Trigonal LiBrF2 from first principles

This crystal was modelled from KBrF2 (R-3m) by replacing K by Li.

How was it computed?
VASP relaxed the cell in HSE06, with PBE PAW potentials (Li_sv, F, Br), a 520 eV cutoff, Gaussian smearing of 0.02 eV, 25% exact exchange screened at 0.2 1/Å, and energies, forces and stresses corrected to twice the k-points along each axis by r2SCAN's change. A copy was also relaxed with r2SCAN (VASP) and the machine-learned potential PET-MAD-S 1.6.

Computing times, on virtual CPUs of a shared Intel Xeon server
Method | k-points | One run
HSE06 (VASP) | 5×5×5 | 5.5 min on 2 CPUs
r2SCAN (VASP) | 9×9×9 | 3.4 min on 1 CPU
revTPSS (VASP) | 9×9×9 | 3.2 min on 1 CPU
r2SCAN-L (VASP) | 9×9×9 | 78 s on 1 CPU
DD-RSH-CAM (VASP) | 5×5×5 | 4.8 min on 2 CPUs
PET-MAD-S 1.6 | n/a | under 1 s on 1 CPU
One run is the wall time to compute the 4-atom cell from scratch, at fixed geometry with those k-points, plus any analysis of its bands, orbitals and charges, which differs between methods. One run of DD-RSH-CAM (VASP) leaves out the run for its permittivity. Semilocal runs correct the energies, forces and stresses of HSE06 (VASP) for a coarse k-mesh, and a single run's time leaves them out.

A machine-learned potential finds that this structure, once disturbed, distorts and gains at least 46 meV per atom. The formation energy's elemental references include the Br2 molecule. The HSE06 k-mesh is coarse, which can put its gap about 0.05 eV off.

Where are the atoms?
The crystal is trigonal (R-3m). Its primitive cell in extended XYZ format, in Å:
4
Lattice="1.7463 3.0248 0 -1.7463 3.0248 0 0 -2.0165 5.8081" pbc="T T T"
F 0 2.017 0.922
F 0 2.017 4.886
Li 0 0 0
Br 0 2.017 2.904

What does the calculation predict?
Band gap (eV): HSE06 gives 2.46, r2SCAN gives 1.05
Formation energy (eV/atom): HSE06 gives −1.699, r2SCAN gives −1.808, PET-MAD-S 1.6 gives −1.792
Volume per atom (Å³): HSE06 gives 15.34, r2SCAN gives 15.02, PET-MAD-S 1.6 gives 14.94
Harmonic-mean electron mass (m_e): r2SCAN gives 0.853

In HSE06 the gap is nearly direct; the valence edge is mainly Br p. The hybrid DD-RSH-CAM in the program VASP disagrees on the band gap, giving 4.74 eV. Local-orbital PBEsol in the program SIESTA disagrees on the band gap, giving 0.32 eV.

What is known of its stability?
At 0 K, PBEsol in the program Quantum ESPRESSO finds it unstable against strain, though local-orbital PBEsol in the program SIESTA finds no imaginary vibration at the zone centre.